Relaxed structures: LaPtO4

In LaPtO4, a fraction x of the La atoms was replaced by Sc. Every composition used one cell of 12 atoms with 2 of these sites, and the atoms and the lattice relaxed.

LaPtO4 (P-1), relaxed in r2SCAN (VASP):
{"group": "P-1", "cell": {"a": 4.001, "b": 4.146, "c": 5.994, "alpha": 91.1, "beta": 107.51, "gamma": 112.68}, "sites": [["La", "1a", 0, 0, 0], ["O", "2i", 0.266, 0.6488, 0.849], ["O", "2i", 0.3012, 0.9517, 0.4383], ["Pt", "1g", 0, 0.5, 0.5]]}

LaScPt2O8 (P-1), unstable to distortion according to a learned potential, relaxed in PBEsol (GPAW):
{"group": "P-1", "cell": {"a": 4.615, "b": 5.786, "c": 6.674, "alpha": 70.81, "beta": 74.73, "gamma": 85.1}, "sites": [["La", "1f", 0.5, 0, 0.5], ["O", "2i", 0.0371, 0.1513, 0.669], ["O", "2i", 0.1149, 0.4116, 0.9875], ["O", "2i", 0.3841, 0.5854, 0.5113], ["O", "2i", 0.4016, 0.8461, 0.8872], ["Pt", "1e", 0.5, 0.5, 0], ["Pt", "1g", 0, 0.5, 0.5], ["Sc", "1a", 0, 0, 0]]}

ScPtO4 (P-1), relaxed in r2SCAN (VASP):
{"group": "P-1", "cell": {"a": 3.182, "b": 4.681, "c": 5.368, "alpha": 97.18, "beta": 102.03, "gamma": 107.04}, "sites": [["O", "2i", 0.0198, 0.8898, 0.4002], ["O", "2i", 0.3271, 0.7225, 0.8584], ["Pt", "1g", 0, 0.5, 0.5], ["Sc", "1a", 0, 0, 0]]}

ScPtO4 (P-1), relaxed in PBEsol (GPAW):
{"group": "P-1", "cell": {"a": 3.158, "b": 4.646, "c": 5.339, "alpha": 97.22, "beta": 102.41, "gamma": 106.52}, "sites": [["O", "2i", 0.021, 0.8898, 0.401], ["O", "2i", 0.3293, 0.7228, 0.8583], ["Pt", "1g", 0, 0.5, 0.5], ["Sc", "1a", 0, 0, 0]]}
